Relaxed structures: Ni3Cu5

Biaxial strain was applied to Ni3Cu5 in the (001) plane. Positive strain is tensile. Indices refer to the conventional cell of the ordered crystal (Cm). On the cubic axes of the simpler crystal in which Ni and Cu aren't told apart, (001) is of the type {210}. The atoms and the rest of the lattice relaxed, so that the only stress is the imposed one.

Ni3Cu5 (Cm), +0.75% biaxial strain in the (001) plane, relaxed in PBEsol (GPAW):
{"group": "Cm", "cell": {"a": 7.935, "b": 3.565, "c": 6.986, "beta": 116.46}, "sites": [["Cu", "2a", 0.0013, 0, 0.4998], ["Cu", "2a", 0.2491, 0, 0.3719], ["Cu", "2a", 0.2492, 0.5, 0.6267], ["Cu", "2a", 0.251, 0.5, 0.124], ["Cu", "2a", 0.4999, 0, 0.7532], ["Ni", "2a", 0.2516, 0, 0.8796], ["Ni", "2a", 0.498, 0.5, 0.9998], ["Ni", "2a", 0.4998, 0, 0.245]]}

Ni3Cu5 (Cm), +1.5% biaxial strain in the (001) plane, relaxed in PBEsol (GPAW):
{"group": "Cm", "cell": {"a": 7.995, "b": 3.591, "c": 6.916, "beta": 116.31}, "sites": [["Cu", "2a", 0.0015, 0, 0.4999], ["Cu", "2a", 0.2491, 0.5, 0.6266], ["Cu", "2a", 0.2491, 0, 0.3719], ["Cu", "2a", 0.2511, 0.5, 0.1241], ["Cu", "2a", 0.4999, 0, 0.7533], ["Ni", "2a", 0.2516, 0, 0.8795], ["Ni", "2a", 0.4979, 0.5, 0.9999], ["Ni", "2a", 0.4998, 0, 0.2449]]}

Ni3Cu5 (Cm), +2.25% biaxial strain in the (001) plane, relaxed in PBEsol (GPAW):
{"group": "Cm", "cell": {"a": 8.055, "b": 3.618, "c": 6.835, "beta": 116.05}, "sites": [["Cu", "2a", 0.0016, 0, 0.5], ["Cu", "2a", 0.249, 0.5, 0.6264], ["Cu", "2a", 0.2491, 0, 0.3719], ["Cu", "2a", 0.2512, 0.5, 0.1242], ["Cu", "2a", 0.4999, 0, 0.7533], ["Ni", "2a", 0.2516, 0, 0.8794], ["Ni", "2a", 0.4978, 0.5, 0], ["Ni", "2a", 0.4998, 0, 0.2447]]}

Ni3Cu5 (Cm), +2.25% biaxial strain in the (001) plane, other dimensions held, relaxed in PBEsol (GPAW):
{"group": "Cm", "cell": {"a": 8.053, "b": 3.618, "c": 7.081, "beta": 117.04}, "sites": [["Cu", "2a", 0.0017, 0, 0.4998], ["Cu", "2a", 0.249, 0.5, 0.6269], ["Cu", "2a", 0.2491, 0, 0.3715], ["Cu", "2a", 0.2512, 0.5, 0.1239], ["Cu", "2a", 0.4997, 0, 0.7536], ["Ni", "2a", 0.0001, 0.5, 0.2444], ["Ni", "2a", 0.2517, 0, 0.88], ["Ni", "2a", 0.4976, 0.5, 0]]}
